Cubic TaRhCoZn from first principles

The starting structure is a calculated one from the Open Quantum Materials Database.

PBEsol: plane-wave DFT (our DFT code), gave the structure
HSE06: hybrid DFT (our DFT code), at the PBEsol geometry
PET-OMat-S: machine-learned potential, relaxed for itself
r2SCAN: meta-GGA DFT (VASP), at the PBEsol geometry

Computing times, on virtual CPUs of a shared AMD EPYC server
Method | k-points | One run
PBEsol (our DFT code) | 11×11×11 | 41 s on 1 CPU
r2SCAN (VASP) | 11×11×11 | not given
TM (VASP) | 11×11×11 | not given
HSE06 (our DFT code) | 10×10×10 | 40 s on 8 CPUs
PET-OMat-S | n/a | under 1 s on 1 CPU
One run is the wall time to compute the 4-atom cell from scratch, at fixed geometry with those k-points, plus any analysis of its bands, orbitals and charges, which differs between methods.

The Fermi velocity is from interpolated bands, which at times puts it 10 to 20% too low. HSE06 tends to make a metal's bands too wide and its moments too large, so a GGA is often nearer to measurement. The density of states is a broadened average over interpolated bands, and can be 20% or more from the value at the Fermi level itself. Bulk TaRhCoZn was computed with parallel spins. At its relaxed geometry under PBEsol, one antiparallel start ends within 15 meV per magnetic atom, so the true order is left open.

Property | PBEsol | HSE06 | PET-OMat-S | r2SCAN
Formation energy (eV/atom) | −0.358 | n/a | −0.361 | n/a
Spin moment per atom (μB) | 0.16 | 0.25 | n/a | 0.25
Volume per atom (Å³) | 13.51 | n/a | 14.08 | n/a
Density of states at E_F (states/eV per atom) | 0.72 | 0.30 | n/a | 0.36
Highest phonon at Γ (cm⁻¹) | 215 | n/a | 202 | n/a
Mean Fermi velocity (10⁵ m/s) | 2.7 | n/a | n/a | 3.2

It has no band gap in PBEsol, and the states at the Fermi level are mainly Co d and Rh d. It has none in HSE06 either. Local-orbital LDA in the program SIESTA disagrees on the spin moment per atom, giving 0.00 μB.

At 0 K, PBEsol finds it unstable against strain, though PBEsol in the program VASP finds no imaginary vibration at the zone centre.

The crystal is cubic (F-43m). Its primitive cell in extended XYZ format, in Å:
4
Lattice="0 3.0007 3.0007 3.0007 0 3.0007 3.0007 3.0007 0" pbc="T T T"
Co 4.501 4.501 4.501
Zn 3.001 3.001 3.001
Rh 1.5 1.5 1.5
Ta 0 0 0